Ni8Cu (I4/mmm)

The starting structure is a calculated one from the Alexandria database (agm003268341).

VASP relaxed the cell in r2SCAN, with PBE PAW potentials (Ni, Cu), a 500 eV cutoff, Gaussian smearing of 0.1 eV. That geometry also served for SOGGA (VASP). A copy was also relaxed with PBEsol (Quantum ESPRESSO) and the machine-learned potential SevenNet-l3i5.

Computing times, on virtual CPUs of a shared Intel Xeon server
Method | k-points | One run
r2SCAN (VASP) | 9×9×9 | not given
r2SCAN (GPAW) | 9×9×9 | 14 min on 8 CPUs
PBEsol (Quantum ESPRESSO) | 9×9×9 | not given
SOGGA (VASP) | 9×9×9 | not given
SevenNet-l3i5 | n/a | under 1 s on 1 CPU
PBEsol+DMFT (w2dynamics) | 10×10×10 | not given
One run is the wall time to compute the 9-atom cell from scratch, at fixed geometry with those k-points, plus any analysis of its bands, orbitals and charges, which differs between methods. DMFT's k-points and times are for primitive cells, which can have fewer atoms, and one run covers its bands and all the iterations of its loop.

r2SCAN tends to overstate a metal's moments. SOGGA is a GGA for solids, which keeps the gradient expansion to second order. The density of states is a broadened average over interpolated bands, and can be 20% or more from the value at the Fermi level itself. Bulk Ni8Cu was computed with parallel spins. At its relaxed geometry under PBEsol, one antiparallel start ends about 40 meV per magnetic atom higher, and no other order was tried.

data_Ni8Cu
_symmetry_space_group_name_H-M 'I4/mmm'
_symmetry_Int_Tables_number 139
_cell_length_a 7.414
_cell_length_b 7.414
_cell_length_c 3.485
_cell_angle_alpha 90
_cell_angle_beta 90
_cell_angle_gamma 90
loop_
_atom_site_label
_atom_site_fract_x
_atom_site_fract_y
_atom_site_fract_z
Ni1 0.3309 0.3309 0
Ni2 0 0.3349 0
Cu1 0 0 0

At 0 K, SevenNet-l3i5 finds no imaginary vibration in a supercell of 72 atoms. In r2SCAN it is unstable against its elements.

Formation energy (eV/atom): r2SCAN gives 0.029, PBEsol gives 0.023, SevenNet-l3i5 gives 0.005
Spin moment per atom (μB): r2SCAN gives 0.62, PBEsol gives 0.52, SOGGA gives 0.52
Volume per atom (Å³): r2SCAN gives 10.64, PBEsol gives 10.47, SevenNet-l3i5 gives 10.89
Bulk modulus (GPa): SevenNet-l3i5 gives 202
Density of states within 0.4 eV of E_F (states/eV per atom): r2SCAN gives 1.19, PBEsol gives 1.47, SOGGA gives 1.53

It has no band gap in r2SCAN, and the states at the Fermi level are mainly Ni d. Dynamical mean-field theory (PBEsol+DMFT in w2dynamics; U = 8.5 eV and J = 0.93 eV on Ni d) describes the paramagnet at 600 K. Such results depend on U and J. The paramagnet is a Fermi liquid. It has a mass enhancement of 2.3 and no large unscreened d moment.